Relaxed structures: MoGe2

The outermost plane of Ge on both faces of a (001) film of MoGe2 was replaced by Al or As. The film has 6 atoms in its cell. They relaxed, at the in-plane lattice that an earlier step gave it.

A (001) film of MoGe2, about 8 Å thick, relaxed in PBEsol (GPAW):
6
Lattice="3.2967 0 0 0 3.2967 0 0 0 19.7525" pbc="T T F"
Ge 0 0 6.512
Mo 1.648 1.648 7.873
Ge 0 0 9.155
Ge 1.648 1.648 10.597
Mo 0 0 11.879
Ge 1.648 1.648 13.24

A (001) film of MoGe2, about 8 Å thick, with Al for the outermost Ge, relaxed in PBEsol (GPAW):
6
Lattice="3.2967 0 0 0 3.2967 0 0 0 19.7283" pbc="T T F"
Al 0 0 6.54
Mo 1.648 1.648 7.861
Ge 0 0 9.133
Ge 1.648 1.648 10.595
Mo 0 0 11.867
Al 1.648 1.648 13.188

A (001) film of MoGe2, about 8 Å thick, with As for the outermost Ge, relaxed in PBEsol (GPAW):
6
Lattice="3.2967 0 0 0 3.2967 0 0 0 19.7283" pbc="T T F"
As 0 0 6.437
Mo 1.648 1.648 7.826
Ge 0 0 9.138
Ge 1.648 1.648 10.591
Mo 0 0 11.902
As 1.648 1.648 13.291
